Trigonal Ta3WVC5 from first principles

Ta3WVC5 was modelled from Ta3MoVC5 (R3m; itself made from TaC by substitution) by replacing Mo by W.

VASP relaxed the cell in PBE, with PBE PAW potentials (C, V_sv, Ta_pv, W_sv), a 520 eV cutoff, Gaussian smearing of 0.1 eV. A copy was also relaxed with the machine-learned potential PET-OMat-S.

Computing times, on virtual CPUs of a shared server
Method | k-points | One run
PBE (VASP) | 11×11×11 | 2.9 min on 4 CPUs
r2SCAN (VASP) | 11×11×11 | 5.6 min on 8 CPUs
PET-OMat-S | n/a | under 1 s on 1 CPU
One run is the wall time to compute the 10-atom cell from scratch, at fixed geometry with those k-points, plus any analysis of its bands, orbitals and charges, which differs between methods.

The density of states is a broadened average over interpolated bands, and can be 20% or more from the value at the Fermi level itself. The formation energy's elemental references include diamond-cubic C.

The crystal is trigonal, R3m (No. 160, hexagonal axes), with a = 3.120 Å, c = 37.950 Å. Its sites are C 3a (0, 0, 0.6993), 3a (0, 0, 0.1018), 3a (0, 0, 0.5036), 3a (0, 0, 0.8982), 3a (0, 0, 0.2971); V 3a (0, 0, 0.2007); W 3a (0, 0, 0.5974); Ta 3a (0, 0, 0.9985), 3a (0, 0, 0.4004), 3a (0, 0, 0.8030).

Method | Formation energy (eV/atom) | Volume per atom (Å³) | Bulk modulus (GPa) | Density of states at E_F (states/eV per atom)
PBE | −0.430 | 10.67 | n/a | 0.42
PET-OMat-S | −0.422 | 10.67 | 319 | n/a

It has no band gap in PBE, and the states at the Fermi level are mainly V d and Ta d.

At 0 K, PET-OMat-S finds it unstable, with imaginary vibration in a supercell of 40 atoms (down to 66i cm⁻¹).